Relaxed structures: Rb2PdPtO4

One point defect at a time was put into Rb2PdPtO4: O vacancy (site 1 of 2); Rb vacancy (next to 6 O and 3 Pt); Pt vacancy. The perfect cell has 32 atoms. Its lattice was held, and the atoms relaxed.

Rb2PdPtO4 (Pm), relaxed in r2SCAN:
{"group": "Pm", "cell": {"a": 4.785, "b": 5.982, "c": 6.467, "beta": 111.72}, "sites": [["O", "2c", 0.5875, 0.2457, 0.1751], ["O", "2c", 0.7989, 0.2557, 0.5978], ["Pd", "1a", 0.6958, 0, 0.3914], ["Pt", "1b", 0.6906, 0.5, 0.3812], ["Rb", "1a", 0.9981, 0, 0.9962], ["Rb", "1b", 0.3896, 0.5, 0.7792]]}

Rb2PdPtO4 (started in Pm), relaxed in PBEsol (doubtful: it relaxed to a cell whose proportions differ from the given one's by over 8%):
{"group": "Amm2", "cell": {"a": 5.978, "b": 4.847, "c": 11.801}, "sites": [["O", "4c", 0.2455, 0, 0.4135], ["O", "4c", 0.2549, 0, 0.2], ["Pd", "2a", 0, 0, 0.3044], ["Pt", "2b", 0.5, 0, 0.3093], ["Rb", "2a", 0, 0, 0.0001], ["Rb", "2b", 0.5, 0, 0.6123]]}

A neutral O vacancy (site 1 of 2) in Rb2PdPtO4 (Pm), 32-atom cell, relaxed in r2SCAN:
31
Lattice="5.9822 2.3927 6.008 5.9822 -2.3927 -6.008 0 7.1782 -6.008" pbc="T T T"
O 4.427 4.755 -9.589
O 7.573 4.778 -9.611
Pd 6.123 4.787 -8.386
O 4.619 4.793 -7.052
Rb 5.91 2.331 -5.998
Rb 11.934 7.175 -5.988
Rb 3.072 4.787 -4.678
Rb 8.957 4.793 -4.647
O 1.516 2.384 -3.594
O 4.435 2.392 -3.603
O 7.497 2.426 -3.614
O 10.424 2.41 -3.601
O 4.503 7.198 -3.634
O 7.521 7.15 -3.543
Pd 5.969 2.403 -2.367
Pt 2.977 2.384 -2.294
Pt 8.958 2.402 -2.301
Pt 2.925 7.19 -2.275
Pd 5.96 7.185 -2.332
Pt 9.021 7.167 -2.257
O 4.503 2.388 -1.061
O 7.437 2.397 -1.065
O 10.477 2.373 -1.055
O 7.479 7.19 -1.051
O 1.456 2.367 -1.05
O 4.426 7.204 -1.044
Rb 5.95 0.049 0.022
Rb 5.984 4.797 0.015
Rb 3.021 2.412 1.327
Rb 8.939 2.368 1.339
Pd 5.969 4.773 3.653

A neutral O vacancy (site 1 of 2) in Rb2PdPtO4 (Pm), 32-atom cell, relaxed in PBEsol (doubtful: it relaxed to a cell whose proportions differ from the given one's by over 8%):
31
Lattice="5.9776 2.4234 5.9006 5.9776 -2.4234 -5.9006 0 7.2702 -5.9006" pbc="T T T"
O 7.55 4.844 -9.457
O 4.418 4.812 -9.428
Pd 6.114 4.847 -8.233
O 4.612 4.85 -6.911
Rb 5.912 2.367 -5.919
Rb 11.909 7.269 -5.9
Rb 3.081 4.851 -4.564
Rb 8.948 4.856 -4.556
O 4.439 2.424 -3.552
O 7.489 2.468 -3.561
O 4.516 7.288 -3.577
O 1.513 2.406 -3.542
O 10.424 2.441 -3.549
O 7.511 7.241 -3.482
Pt 2.977 2.409 -2.254
Pd 5.967 2.437 -2.325
Pt 8.954 2.438 -2.262
Pd 5.954 7.277 -2.281
Pt 2.909 7.286 -2.244
Pt 9.011 7.257 -2.21
O 1.457 2.389 -1.019
O 4.504 2.415 -1.03
O 7.433 2.437 -1.034
O 10.472 2.406 -1.024
O 4.417 7.299 -1.02
O 7.467 7.281 -1.012
Rb 5.953 0.043 -0.007
Rb 5.981 4.858 -0.003
Rb 3.027 2.441 1.327
Rb 8.934 2.396 1.336
Pd 5.967 4.831 3.589

A neutral Rb vacancy (next to 6 O and 3 Pt) in Rb2PdPtO4 (Pm), 32-atom cell, relaxed in r2SCAN:
31
Lattice="5.9822 2.3927 6.008 5.9822 -2.3927 -6.008 0 7.1782 -6.008" pbc="T T T"
O 7.499 4.783 -9.678
O 4.444 4.959 -9.591
Pd 5.983 4.789 -8.41
O 7.47 4.694 -7.165
O 4.517 4.742 -7.094
Rb 6.178 7.071 -5.974
Rb 11.769 7.071 -5.974
Rb 6.128 2.481 -5.915
Rb 2.991 4.752 -4.745
O 4.465 7.176 -3.67
O 1.52 2.392 -3.557
O 4.462 2.392 -3.557
O 7.52 7.351 -3.583
O 7.508 2.204 -3.504
O 10.438 2.204 -3.504
Pt 2.991 7.133 -2.381
Pd 5.981 7.182 -2.402
Pt 2.991 2.445 -2.268
Pd 5.984 2.387 -2.303
Pt 8.973 7.226 -2.313
Pt 8.973 2.34 -2.245
O 4.494 7.087 -1.157
O 7.447 7.135 -1.086
O 7.458 2.443 -1.012
O 10.488 2.443 -1.012
O 1.475 2.501 -1.035
O 4.508 2.501 -1.035
Rb 5.837 4.874 0.093
Rb 2.991 2.361 1.306
Rb 8.973 2.486 1.338
Pd 5.981 4.78 3.705

A neutral Rb vacancy (next to 6 O and 3 Pt) in Rb2PdPtO4 (Pm), 32-atom cell, relaxed in PBEsol (doubtful: it relaxed to a cell whose proportions differ from the given one's by over 8%):
31
Lattice="5.9776 2.4234 5.9006 5.9776 -2.4234 -5.9006 0 7.2702 -5.9006" pbc="T T T"
O 7.488 4.849 -9.519
O 4.443 5.047 -9.432
Pd 5.978 4.857 -8.26
O 7.463 4.74 -7.026
O 4.516 4.811 -6.956
Rb 6.196 7.149 -5.884
Rb 11.737 7.149 -5.884
Rb 6.134 2.518 -5.827
Rb 2.989 4.823 -4.646
O 4.467 7.272 -3.618
O 1.512 2.428 -3.507
O 4.466 2.428 -3.507
O 7.512 7.471 -3.531
O 7.497 2.182 -3.445
O 10.436 2.182 -3.445
Pd 5.977 7.28 -2.36
Pd 5.979 2.411 -2.258
Pt 2.989 7.22 -2.341
Pt 8.966 7.336 -2.271
Pt 8.966 2.33 -2.198
Pt 2.989 2.505 -2.233
O 4.492 7.163 -1.125
O 7.439 7.234 -1.055
O 7.45 2.45 -0.977
O 10.483 2.45 -0.977
O 1.475 2.585 -1.01
O 4.503 2.585 -1.01
Rb 5.821 4.941 0.073
Rb 2.989 2.373 1.296
Rb 8.966 2.535 1.342
Pd 5.976 4.834 3.643

A neutral Pt vacancy in Rb2PdPtO4 (Pm), 32-atom cell, relaxed in r2SCAN:
31
Lattice="5.9822 2.3927 6.008 5.9822 -2.3927 -6.008 0 7.1782 -6.008" pbc="T T T"
O 7.219 4.759 -9.854
O 4.462 4.741 -9.608
Pd 6.109 4.719 -8.418
O 4.477 4.709 -7.18
O 7.14 4.7 -6.923
Rb 5.925 2.382 -5.9
Rb 8.973 4.685 -4.88
Rb 2.991 5.018 -4.529
O 4.746 7.151 -3.846
O 7.502 7.134 -3.6
O 7.503 2.428 -3.545
O 10.444 2.428 -3.545
O 1.54 2.451 -3.529
O 4.442 2.451 -3.529
Pd 5.855 7.112 -2.41
Pt 8.973 7.11 -2.372
Pt 8.973 2.444 -2.261
Pd 5.979 2.459 -2.301
Pt 2.991 2.453 -2.226
O 7.487 7.102 -1.172
O 1.472 2.457 -0.997
O 4.51 2.457 -0.997
O 7.464 2.457 -1.015
O 10.482 2.457 -1.015
O 4.824 7.092 -0.915
Rb 6.111 0.013 -0.123
Rb 11.836 0.013 -0.123
Rb 6.039 4.775 0.108
Rb 8.973 2.459 1.376
Rb 2.991 2.167 1.539
Pd 5.985 4.852 3.706

A neutral Pt vacancy in Rb2PdPtO4 (Pm), 32-atom cell, relaxed in PBEsol (doubtful: it relaxed to a cell whose proportions differ from the given one's by over 8%):
31
Lattice="5.9776 2.4234 5.9006 5.9776 -2.4234 -5.9006 0 7.2702 -5.9006" pbc="T T T"
O 7.229 4.825 -9.683
O 4.467 4.814 -9.457
Pd 6.088 4.789 -8.266
O 4.473 4.771 -7.045
O 7.138 4.771 -6.781
Rb 5.933 2.42 -5.823
Rb 8.966 4.73 -4.781
Rb 2.989 5.121 -4.398
O 4.726 7.249 -3.783
O 7.489 7.237 -3.556
O 7.493 2.448 -3.492
O 10.44 2.448 -3.492
O 1.532 2.477 -3.482
O 4.446 2.477 -3.482
Pd 5.867 7.213 -2.365
Pd 5.974 2.481 -2.259
Pt 8.966 7.208 -2.342
Pt 2.989 2.487 -2.193
Pt 8.966 2.458 -2.219
O 7.482 7.194 -1.144
O 1.472 2.492 -0.97
O 4.505 2.492 -0.97
O 7.456 2.475 -0.983
O 10.477 2.475 -0.983
O 4.817 7.194 -0.88
Rb 6.117 0.007 -0.132
Rb 11.816 0.007 -0.132
Rb 6.023 4.844 0.078
Rb 8.966 2.506 1.365
Rb 2.989 2.155 1.537
Pd 5.981 4.905 3.641
